Trigonal CaCo3SiGe3O12 from first principles

This crystal was derived from CaCu3Ge4O12 (Im-3) by replacing 25% of the Ge by Si in an ordered pattern, then replacing Cu by Co.

How was it computed?
HSE06: hybrid DFT (our DFT code), gave the structure
r2SCAN: meta-GGA DFT (our DFT code), relaxed for itself

Computing times, on virtual CPUs of a shared AMD EPYC server
Method | k-points | One run
HSE06 (our DFT code) | 4×4×4 | 1.7 min on 6 CPUs
r2SCAN (our DFT code) | 4×4×4 | 1.8 min on 1 CPU
MS1 (VASP) | 4×4×4 | not given
PBE0 (VASP) | 2×2×2 | not given
PBEsol+DMFT (w2dynamics) | 6×6×6 | not given
One run is the wall time to compute the 20-atom cell from scratch, at fixed geometry with those k-points, plus any analysis of its bands, orbitals and charges, which differs between methods. DMFT's k-points and times are for primitive cells, which can have fewer atoms, and one run covers its bands and all the iterations of its loop.

Bulk CaCo3SiGe3O12 was computed with parallel spins. At its relaxed geometry under PBEsol, one antiparallel start ends within 15 meV per magnetic atom, so the true order is left open.

What does the calculation predict?
Property | HSE06 | r2SCAN
Band gap (eV) | 3.75 | 1.79
Formation energy (eV/atom) | −1.914 | −1.875
Spin moment per atom (μB) | 0.45 | 0.45
Volume per atom (Å³) | 9.28 | 9.29

PBEsol in our DFT code disagrees on the band gap, giving 0.22 eV. Dynamical mean-field theory (PBEsol+DMFT in w2dynamics; U = 8.1 eV and J = 0.88 eV on Co d; a static U of 8 eV on O p) describes the paramagnet at 600 K. Such results depend on U and J, and a gap is typically 0.6 eV off. The paramagnet is an insulator, whose gap is set by a wide band with few states. It has a gap of about 3.6 eV and unscreened d moments of up to 2.9 μB.

What is known of its stability?
At 0 K, PBEsol in our DFT code finds no imaginary vibration at the zone centre.

Where are the atoms?
The crystal is trigonal (R-3). Its primitive cell in extended XYZ format, in Å:
20
Lattice="-3.5953 3.5953 3.5953 3.593 -3.593 3.5907 3.593 3.5907 -3.593" pbc="T T T"
O 5.062 1.405 0.056
O -1.472 2.189 3.537
O 1.463 2.2 3.593
O 2.128 1.393 0
O 2.186 3.649 -1.469
O 1.405 -0.056 5.062
O 1.393 0 2.128
O 2.197 3.593 1.465
O -0.058 2.124 1.407
O 3.649 1.469 2.186
O 3.593 -1.465 2.197
O -0.003 5.058 1.396
Ca 0 0 0
Co -0.001 0.001 3.593
Co -0.001 3.593 0.001
Co 3.593 -0.001 -0.001
Si -1.798 1.798 1.798
Ge 1.795 1.797 1.797
Ge 1.797 -1.797 1.795
Ge 1.797 1.795 -1.797